Relaxed structures: Ge4S2SeTe

In Ge4S2SeTe, a fraction x of the S atoms was replaced by O. Every composition used one cell of 8 atoms with 2 of these sites, and the atoms and the lattice relaxed.

Ge4S2SeTe (Pm), relaxed in optB86b-vdW (VASP):
{"group": "Pm", "cell": {"a": 4.435, "b": 3.883, "c": 10.85, "beta": 90.03}, "sites": [["Ge", "1a", 0.1204, 0, 0.8764], ["Ge", "1a", 0.4327, 0, 0.3775], ["Ge", "1b", 0.6229, 0.5, 0.6318], ["Ge", "1b", 0.8761, 0.5, 0.1055], ["S", "1a", 0.9828, 0, 0.658], ["S", "1b", 0.4797, 0.5, 0.8509], ["Se", "1a", 0.4897, 0, 0.1394], ["Te", "1b", 0.9956, 0.5, 0.3605]]}

Ge4SOSeTe (Pm), unstable to distortion according to a learned potential, relaxed in r2SCAN+rVV10 (our DFT code):
{"group": "Pm", "cell": {"a": 4.958, "b": 3.638, "c": 10.042, "beta": 93.18}, "sites": [["Ge", "1a", 0.1995, 0, 0.1192], ["Ge", "1a", 0.4398, 0, 0.6254], ["Ge", "1b", 0.5789, 0.5, 0.3471], ["Ge", "1b", 0.9248, 0.5, 0.9046], ["O", "1b", 0.3595, 0.5, 0.1883], ["S", "1a", 0.8767, 0, 0.2954], ["Se", "1a", 0.5732, 0, 0.8791], ["Te", "1b", 0.0476, 0.5, 0.641]]}

Ge4SOSeTe (Pm), unstable to distortion according to a learned potential, relaxed in rVV10 (our DFT code):
{"group": "Pm", "cell": {"a": 4.959, "b": 3.747, "c": 10.372, "beta": 93.21}, "sites": [["Ge", "1a", 0.2026, 0, 0.1237], ["Ge", "1a", 0.4298, 0, 0.6222], ["Ge", "1b", 0.5861, 0.5, 0.3476], ["Ge", "1b", 0.9171, 0.5, 0.9005], ["O", "1b", 0.3753, 0.5, 0.1864], ["S", "1a", 0.8986, 0, 0.306], ["Se", "1a", 0.559, 0, 0.8744], ["Te", "1b", 0.0316, 0.5, 0.639]]}

Ge4SOSeTe (Pm), unstable to distortion according to a learned potential, relaxed in optB86b-vdW (VASP):
{"group": "Pm", "cell": {"a": 4.704, "b": 3.716, "c": 10.283, "beta": 93.2}, "sites": [["Ge", "1a", 0.2019, 0, 0.1213], ["Ge", "1a", 0.4299, 0, 0.614], ["Ge", "1b", 0.5842, 0.5, 0.351], ["Ge", "1b", 0.9144, 0.5, 0.9039], ["O", "1b", 0.3946, 0.5, 0.1795], ["S", "1a", 0.9229, 0, 0.3194], ["Se", "1a", 0.5387, 0, 0.8698], ["Te", "1b", 0.0134, 0.5, 0.6411]]}

Ge4O2SeTe (Pm), unstable to distortion according to a learned potential, relaxed in r2SCAN+rVV10 (our DFT code):
{"group": "Pm", "cell": {"a": 4.706, "b": 3.589, "c": 9.788, "beta": 90.55}, "sites": [["Ge", "1a", 0.139, 0, 0.8462], ["Ge", "1a", 0.508, 0, 0.3823], ["Ge", "1b", 0.6345, 0.5, 0.6636], ["Ge", "1b", 0.9546, 0.5, 0.0987], ["O", "1a", 0.7929, 0, 0.7513], ["O", "1b", 0.2951, 0.5, 0.7591], ["Se", "1a", 0.584, 0, 0.124], ["Te", "1b", 0.0919, 0.5, 0.3749]]}

Ge4O2SeTe (Pm), unstable to distortion according to a learned potential, relaxed in optB86b-vdW (VASP):
{"group": "Pm", "cell": {"a": 4.735, "b": 3.637, "c": 9.759, "beta": 90.75}, "sites": [["Ge", "1a", 0.1452, 0, 0.8467], ["Ge", "1a", 0.5135, 0, 0.3859], ["Ge", "1b", 0.6394, 0.5, 0.6608], ["Ge", "1b", 0.9565, 0.5, 0.0978], ["O", "1a", 0.7892, 0, 0.7501], ["O", "1b", 0.2917, 0.5, 0.758], ["Se", "1a", 0.577, 0, 0.1225], ["Te", "1b", 0.0875, 0.5, 0.3782]]}
